Relaxed structures: PtSSe

In a sheet of PtSSe, a fraction x of the Se atoms was replaced by Te. Every composition used one cell of 12 atoms with 4 of these sites, and the atoms and the in-plane lattice relaxed.

A sheet of Pt4S4TeSe3, relaxed in PBEsol (VASP):
12
Lattice="7.2897 0 0 -3.6448 6.313 0 0 0 15.61" pbc="T T F"
Te 1.822 1.052 6.368
Se 5.467 1.056 6.579
Se -0.003 4.207 6.579
Se 3.648 4.207 6.579
Pt -0.017 2.114 7.886
Pt 3.662 2.114 7.886
Pt -1.822 5.241 7.886
Pt 1.822 5.261 7.881
S 0.005 0.003 9.05
S 3.64 0.003 9.05
S 1.822 3.151 9.05
S -1.822 3.157 9.142

A sheet of Pt2S2TeSe, relaxed in PBEsol (VASP):
12
Lattice="7.3575 0.0001 0 -3.6786 6.3715 0 0 0 15.6402" pbc="T T F"
Te 1.837 1.061 6.419
Te -0.002 4.247 6.419
Se 5.522 1.064 6.63
Se 3.683 4.25 6.63
Pt -0.019 2.113 7.914
Pt 3.697 2.134 7.908
Pt -1.858 5.299 7.914
Pt 1.857 5.32 7.908
S 1.834 3.183 9.049
S -0.005 6.369 9.049
S 0.004 0.002 9.14
S -1.835 3.188 9.14

A sheet of Pt4S4Te3Se, relaxed in PBEsol (VASP):
12
Lattice="7.4316 0 0 -3.7158 6.436 0 0 0 15.6704" pbc="T T F"
Te 1.855 1.075 6.473
Te 5.577 1.075 6.473
Te 0 4.287 6.473
Se 3.716 4.291 6.683
Pt 0 2.145 7.942
Pt 3.716 2.168 7.934
Pt -1.877 5.352 7.934
Pt 1.877 5.352 7.934
S 3.716 0 9.046
S 0 0.005 9.137
S -1.853 3.215 9.137
S 1.853 3.215 9.137

A sheet of PtSTe, relaxed in PBEsol (VASP):
12
Lattice="7.5135 0 0 -3.7567 6.5069 0 0 0 15.7006" pbc="T T F"
Te 1.878 1.084 6.529
Te 5.635 1.084 6.529
Te 0 4.338 6.529
Te 3.757 4.338 6.529
Pt 0 2.169 7.961
Pt 3.757 2.169 7.961
Pt -1.878 5.422 7.961
Pt 1.878 5.422 7.961
S 0 0 9.132
S 3.757 0 9.132
S -1.878 3.253 9.132
S 1.878 3.253 9.132
